Pb2Cd2S3Se (P4/mmm)

The starting structure is that of PbS (Fm-3m), with 1/4 of the S replaced by Se and 1/2 of the Pb replaced by Cd in one ordered arrangement.

How was it computed?
We optimised the atoms and lattice with plane-wave r2SCAN in VASP, keeping the symmetry. For comparison we relaxed it with PBEsol (VASP) and the machine-learned potential MACE-MPA-0.

Computing times, on virtual CPUs of a shared Intel Xeon server
Method | k-points | One run
r2SCAN (VASP) | 6×6×6 | not given
r2SCAN (GPAW) | 6×6×6 | 2.2 min on 8 CPUs
PBEsol (VASP) | 6×6×6 | not given
HSE06 (VASP) | 6×6×6 | not given
MACE-MPA-0 | n/a | under 1 s on 1 CPU
One run is the wall time to compute the 8-atom cell from scratch, at fixed geometry with those k-points, plus any analysis of its bands, orbitals and charges, which differs between methods. HSE06 (VASP) takes its exact exchange from every second k-point along each axis.

A machine-learned potential finds that this structure, once disturbed, distorts and gains at least 71 meV per atom. The formation energy's elemental references include the S8 molecule. The density of states is a broadened average over interpolated bands, and can be 20% or more from the value at the Fermi level itself.

Where are the atoms?
The crystal is tetragonal (P4/mmm). Its primitive cell in extended XYZ format, in Å:
8
Lattice="5.8197 0 0 0 5.8197 0 0 0 5.7431" pbc="T T T"
S 2.91 0 2.872
S 2.91 2.91 0
S 0 2.91 2.872
Se 0 0 0
Cd 2.91 2.91 2.872
Cd 0 0 2.872
Pb 0 2.91 0
Pb 2.91 0 0

What is known of its stability?
At 0 K, MACE-MPA-0 finds it unstable, with imaginary vibration at the zone centre (down to 67i cm⁻¹).

What does the calculation predict?
Formation energy (eV/atom): r2SCAN gives −0.593, PBEsol gives −0.451, MACE-MPA-0 gives −0.456
Volume per atom (Å³): r2SCAN gives 24.31, PBEsol gives 23.50, MACE-MPA-0 gives 24.93
Bulk modulus (GPa): MACE-MPA-0 gives 52
Density of states at E_F (states/eV per atom): r2SCAN gives 0.10, PBEsol gives 0.14

It has no band gap in r2SCAN, and the states at the Fermi level are mainly S p, Cd s and Pb s. It has none in HSE06 either.